Tetragonal Fe3Zn from first principles

Fe3Zn was built from Fe3Ga (Fm-3m) by replacing Ga by Zn, then relaxing it anew from a structure of space group I4/mmm.

We optimised the atoms and lattice with plane-wave PBEsol in GPAW, keeping the symmetry. For comparison we relaxed it with the machine-learned potential MACE-MPA-0 and r2SCAN (VASP).

Computing times, on virtual CPUs of a shared AMD EPYC server
Method | k-points | One run
PBEsol (GPAW) | 13×13×13 | 7.5 min on 8 CPUs
r2SCAN (VASP) | 13×13×13 | not given
RPA@PBEsol (VASP) | n/a | not given
MACE-MPA-0 | n/a | under 1 s on 1 CPU
PBEsol+DMFT (w2dynamics) | 14×14×14 | not given
One run is the wall time to compute the 4-atom cell from scratch, at fixed geometry with those k-points, plus any analysis of its bands, orbitals and charges, which differs between methods. The RPA's time for a cell covers about twenty starts of its program, on the primitive cell and several k-meshes, which count as one run. DMFT's k-points and times are for primitive cells, which can have fewer atoms, and one run covers its bands and all the iterations of its loop.

The density of states is a broadened average over interpolated bands, and can be 20% or more from the value at the Fermi level itself. Bulk Fe3Zn (I4/mmm) was computed with parallel spins. At its relaxed geometry under PBEsol, one antiparallel start ends about 175 meV per magnetic atom higher, and no other order was tried. A review of the runs doubts the formation energy and density of states from r2SCAN (VASP) and MACE-MPA-0, as this method may have relaxed the cell to another structure than the given one.

Property | Method and value
Formation energy (eV/atom) | PBEsol gives 0.048, MACE-MPA-0 gives 0.052, r2SCAN gives 0.039
Spin moment per atom (μB) | PBEsol gives 1.73, r2SCAN gives 1.99
Volume per atom (Å³) | PBEsol gives 11.63, MACE-MPA-0 gives 12.22, r2SCAN gives 12.19
Bulk modulus (GPa) | MACE-MPA-0 gives 141
Density of states at E_F (states/eV per atom) | PBEsol gives 0.73, r2SCAN gives 0.66

It has no band gap in PBEsol, and the states at the Fermi level are mainly Fe d. LDA in the program VASP disagrees on the density of states at E_F, giving 0.93 states/eV per atom. Dynamical mean-field theory (PBEsol+DMFT in w2dynamics; U = 6.6 eV and J = 0.82 eV on Fe d) describes the paramagnet at 600 K. Such results depend on U and J. The paramagnet is a bad metal, in which d electrons of Fe scatter too strongly to form quasiparticles, so it has no mass enhancement. It has unscreened d moments of up to 2.0 μB.

At 0 K, MACE-MPA-0 finds no imaginary vibration in a supercell of 32 atoms. In PBEsol another structure, of space group Immm, lies 3 meV/atom lower. The RPA's numerical error is about 5 meV per atom in a crystal with a clear gap and 15 in one without (40 in a magnetic metal), or at times three times that, so it doesn't resolve smaller differences. Its formation energies count from magnetic elements whose own energies can be 0.1 to 0.2 eV per atom off. In RPA@PBEsol (VASP), at the PBEsol geometry and so with some strain energy, this crystal's formation energy from the elements is 0.024 eV/atom, and another structure, of space group Fm-3m, lies 1 meV/atom higher.

The crystal is tetragonal (I4/mmm). Its primitive cell in POSCAR format:
Fe3Zn
1.0
-1.88 1.88 3.2917
1.88 -1.88 3.2917
1.88 1.88 -3.2917
Fe Zn
3 1
Direct
0 0 0
0.75 0.25 0.5
0.25 0.75 0.5
0.5 0.5 0